Relaxed structures: Cd2SSe

One point defect at a time was put into Cd2SSe: Se-on-S antisite; Cd interstitial. The perfect cell has 28 atoms. Its lattice was held, and the atoms relaxed.

A neutral Se-on-S antisite in Cd2SSe (R-3m), 28-atom cell, relaxed in PBEsol (GPAW):
{"group": "R-3", "cell": {"a": 10.293, "c": 19.109}, "sites": [["Cd", "6c", 0, 0, 0.2531], ["Cd", "18f", 0.0462, 0.2371, 0.4132], ["Cd", "18f", 0.0504, 0.2451, 0.9188], ["S", "18f", 0.0457, 0.2364, 0.6668], ["Se", "3a", 0, 0, 0], ["Se", "3b", 0, 0, 0.5], ["Se", "18f", 0.0492, 0.2387, 0.1667]]}

A neutral Cd interstitial in Cd2SSe (R-3m), 28-atom cell, relaxed in PBEsol (GPAW):
{"group": "R3", "cell": {"a": 10.293, "c": 19.109}, "sites": [["Cd", "3a", 0, 0, 0.4608], ["Cd", "3a", 0, 0, 0.8289], ["Cd", "3a", 0, 0, 0.9797], ["Cd", "9b", 0.044, 0.2365, 0.1277], ["Cd", "9b", 0.0588, 0.2456, 0.6373], ["Cd", "9b", 0.1109, 0.7334, 0.4581], ["Cd", "9b", 0.1395, 0.7037, 0.9655], ["S", "3a", 0, 0, 0.7013], ["S", "9b", 0.0368, 0.2318, 0.3791], ["S", "9b", 0.1406, 0.7112, 0.7151], ["Se", "3a", 0, 0, 0.2119], ["Se", "9b", 0.0514, 0.2513, 0.8852], ["Se", "9b", 0.1549, 0.7252, 0.2175]]}
